Relaxed structures: Ag3In

In Ag3In, every Ag atom was replaced by Cu or Au. Each began in the structure of Ag3In, and the atoms and the lattice relaxed within its symmetry.

Ag3In (P-3m1), relaxed in PBEsol (VASP):
{"group": "P-3m1", "cell": {"a": 3.011, "c": 9.263}, "sites": [["Ag", "1b", 0, 0, 0.5], ["Ag", "2d", "1/3", "2/3", 0.742], ["In", "1a", 0, 0, 0]]}

Ag3In (P-3m1), relaxed in vdW-DF (SIESTA):
{"group": "P-3m1", "cell": {"a": 3.146, "c": 9.863}, "sites": [["Ag", "1b", 0, 0, 0.5], ["Ag", "2d", "1/3", "2/3", 0.7387], ["In", "1a", 0, 0, 0]]}

Cu3In (P-3m1), unstable to distortion according to a learned potential, relaxed in PBEsol (VASP):
{"group": "P-3m1", "cell": {"a": 2.844, "c": 8.212}, "sites": [["Cu", "1b", 0, 0, 0.5], ["Cu", "2d", "1/3", "2/3", 0.727], ["In", "1a", 0, 0, 0]]}

Cu3In (P-3m1), unstable to distortion according to a learned potential, relaxed in vdW-DF (SIESTA):
{"group": "P-3m1", "cell": {"a": 2.953, "c": 8.622}, "sites": [["Cu", "1b", 0, 0, 0.5], ["Cu", "2d", "1/3", "2/3", 0.7243], ["In", "1a", 0, 0, 0]]}

Au3In (P-3m1), unstable to distortion according to a learned potential, relaxed in PBEsol (VASP):
{"group": "P-3m1", "cell": {"a": 3.133, "c": 8.702}, "sites": [["Au", "1b", 0, 0, 0.5], ["Au", "2d", "1/3", "2/3", 0.7476], ["In", "1a", 0, 0, 0]]}

Au3In (P-3m1), unstable to distortion according to a learned potential, relaxed in vdW-DF (SIESTA):
{"group": "P-3m1", "cell": {"a": 3.265, "c": 9.131}, "sites": [["Au", "1b", 0, 0, 0.5], ["Au", "2d", "1/3", "2/3", 0.7472], ["In", "1a", 0, 0, 0]]}

Cu3In (P-3m1), held on the lattice of Ag3In, relaxed in PBEsol (VASP):
{"group": "P-3m1", "cell": {"a": 3.011, "c": 9.264}, "sites": [["Cu", "1b", 0, 0, 0.5], ["Cu", "2d", "1/3", "2/3", 0.7038], ["In", "1a", 0, 0, 0]]}

Cu3In (P-3m1), held on the lattice of Ag3In, relaxed in vdW-DF (SIESTA):
{"group": "P-3m1", "cell": {"a": 3.145, "c": 9.872}, "sites": [["Cu", "1b", 0, 0, 0.5], ["Cu", "2d", "1/3", "2/3", 0.6933], ["In", "1a", 0, 0, 0]]}
